Crystal record: Ni2AuSn (P42/mmc)

Ni2AuSn was modelled from Ni2AuSn (Fm-3m; itself made from Ni2CuSn by substitution) by rearranging the Sn and Au atoms into a pattern of space group P42/mmc.

The geometry is from PBE (420 eV cutoff) under symmetry constraints. Values from the machine-learned potential MACE-MPA-0 and r2SCAN follow a separate relaxation.

Computing times, on virtual CPUs of a shared Intel Xeon (Granite Rapids) server
Method | k-points | One run
PBE | 5×5×5 | 2.2 min on 1 CPU
r2SCAN | 5×5×5 | 2 min on 1 CPU
MACE-MPA-0 | n/a | under 1 s on 1 CPU
One run is the wall time to compute the 16-atom cell from scratch, at fixed geometry with those k-points, plus any analysis of its bands, orbitals and charges, which differs between methods.

The density of states is a broadened average over interpolated bands, and can be 20% or more from the value at the Fermi level itself. The properties listed below are for a state with no moment on Ni.

The crystal is tetragonal (P42/mmc). Its primitive cell in POSCAR format:
Ni2AuSn
1.0
6.1704 0 0
0 -6.1704 0
0 0 -6.3092
Ni Sn Au
8 4 4
Direct
0.2566 0.7566 0.75
0.2566 0.2434 0.25
0.7434 0.7566 0.25
0.7434 0.2434 0.75
0.7434 0.2434 0.25
0.7434 0.7566 0.75
0.2566 0.2434 0.75
0.2566 0.7566 0.25
0.5 0.5 0.5
0.5 0 0
0 0 0
0.5 0 0.5
0 0.5 0
0 0 0.5
0 0.5 0.5
0.5 0.5 0

Property | PBE | MACE-MPA-0 | r2SCAN
Formation energy (eV/atom) | −0.046 | −0.055 | 0.001
Volume per atom (Å³) | 15.01 | 14.86 | 14.50
Bulk modulus (GPa) | 143 | 143 | n/a
Density of states within 0.4 eV of E_F (states/eV per atom) | 0.61 | n/a | 0.53
Shear modulus (GPa) | 29 | 32 | n/a

It has no band gap in PBE, and the states at the Fermi level are mainly Ni d.

At 0 K, MACE-MPA-0 finds a vibration that is very soft or unstable. In PBE another ordering, of space group Fm-3m, lies 58 meV/atom lower.